Computed properties of AuSbO2 (P4mm)

AuSbO2 was modelled from AgSbO2 (P4mm; itself made from SnO by substitution) by replacing Ag by Au.

VASP relaxed the cell in PBE+D3(BJ), with PBE PAW potentials (O, Sb, Au), a 520 eV cutoff, Gaussian smearing of 0.1 eV. That geometry also served for the hybrid PBE0@PBE (GPAW) and r2SCAN+D3(BJ) (GPAW). A copy was also relaxed with the machine-learned potential MACE-MPA-0+D3(BJ).

Computing times, on virtual CPUs of a shared server
Method | k-points | One run
PBE+D3(BJ) (VASP) | 9×9×8 | not given
r2SCAN+D3(BJ) (GPAW) | 9×9×8 | 5 min on 2 CPUs
PBE0@PBE (GPAW) | 5×5×5 | 4.4 min on 2 CPUs
MACE-MPA-0+D3(BJ) | n/a | under 1 s on 1 CPU
One run is the wall time to compute the 4-atom cell from scratch, at fixed geometry with those k-points, plus any analysis of its bands, orbitals and charges, which differs between methods.

A machine-learned potential finds that this structure, once disturbed, distorts and gains at least 216 meV per atom. The PBE0@PBE k-mesh misses a band edge, which was reached by a step of 0.19 eV along the PBE+D3(BJ) bands.

The crystal is tetragonal (P4mm). Its primitive cell in POSCAR format:
AuSbO2
1.0
3.7268 0 0
0 3.7268 0
0 0 4.2142
O Au Sb
2 1 1
Direct
0.5 0 0.0295
0 0.5 0.0295
0.5 0.5 0.6739
0 0 0.2671

Sb has 4 O at 2.12 Å; Au has 4 O at 2.39 Å.

Property | Method and value
Band gap (eV) | PBE+D3(BJ) gives 0.08, PBE0@PBE gives 1.82, r2SCAN+D3(BJ) gives 0.46
Formation energy (eV/atom) | PBE+D3(BJ) gives −0.432, MACE-MPA-0+D3(BJ) gives −0.610
Volume per atom (Å³) | PBE+D3(BJ) gives 14.63, MACE-MPA-0+D3(BJ) gives 14.27
Highest TO phonon at Γ (cm⁻¹) | PBE+D3(BJ) gives 454, MACE-MPA-0+D3(BJ) gives 589

In Quantum ESPRESSO, PBE+D3(BJ) gives a formation energy of −0.375 eV/atom.

At 0 K, PBE+D3(BJ) finds it unstable against strain.